Cs4Cu3NiAs4 (P1)

Cs4Cu3NiAs4 was modelled from CsCuAs (C2/m) by replacing 25% of the Cu by Ni in an ordered pattern.

Structure relaxed by r2SCAN in our DFT code. Also run on that structure: the hybrid HSE06 (our DFT code). Relaxed separately: PBEsol (our DFT code).

Computing times, on virtual CPUs of a shared AMD EPYC server
Method | k-points | One run
r2SCAN (our DFT code) | 5×5×5 | 2.1 min on 8 CPUs
r2SCAN (VASP) | 5×5×5 | not given
PBEsol (our DFT code) | 5×5×5 | 2.6 min on 4 CPUs
r2SCAN+rVV10 (our DFT code) | 5×5×5 | 3.6 min on 4 CPUs
HISS (our DFT code) | 3×3×3 | 9 min on 4 CPUs
HSE06 (our DFT code) | 5×5×5 | 4.7 min on 16 CPUs
One run is the wall time to compute the 12-atom cell from scratch, at fixed geometry with those k-points, plus any analysis of its bands, orbitals and charges, which differs between methods.

r2SCAN tends to overstate a metal's moments. HSE06 tends to make a metal's bands too wide and its moments too large, so a GGA is often nearer to measurement. The density of states is a broadened average over interpolated bands, and can be 20% or more from the value at the Fermi level itself. The spins were started parallel, and another order may lie lower.

data_Cs4Cu3NiAs4
_symmetry_space_group_name_H-M 'P1'
_symmetry_Int_Tables_number 1
_cell_length_a 7.295
_cell_length_b 7.914
_cell_length_c 7.92
_cell_angle_alpha 63.19
_cell_angle_beta 84.87
_cell_angle_gamma 67.23
loop_
_atom_site_label
_atom_site_fract_x
_atom_site_fract_y
_atom_site_fract_z
Ni1 0.4209 0.4405 0.6508
Cu1 0.4264 0.9404 0.1533
Cu2 0.5755 0.5607 0.3428
Cu3 0.5758 0.0548 0.8484
As1 0.7296 0.7181 0.083
As2 0.7148 0.2344 0.5917
As3 0.2815 0.2791 0.9089
As4 0.2822 0.7685 0.4208
Cs1 0.1903 0.7978 0.8958
Cs2 0.1847 0.3028 0.3938
Cs3 0.8123 0.1998 0.1052
Cs4 0.8059 0.7031 0.6055

At 0 K, the machine-learned potential PET-OMat-S finds no imaginary vibration at the zone centre.

Method | Formation energy (eV/atom) | Spin moment per atom (μB) | Volume per atom (Å³) | Density of states within 0.4 eV of E_F (states/eV per atom)
r2SCAN | −0.403 | 0.13 | 31.18 | 0.50
HSE06 | n/a | 0.12 | n/a | 0.27
PBEsol | −0.278 | 0.03 | 29.67 | 0.60

It has no band gap in r2SCAN. It has none in HSE06 either.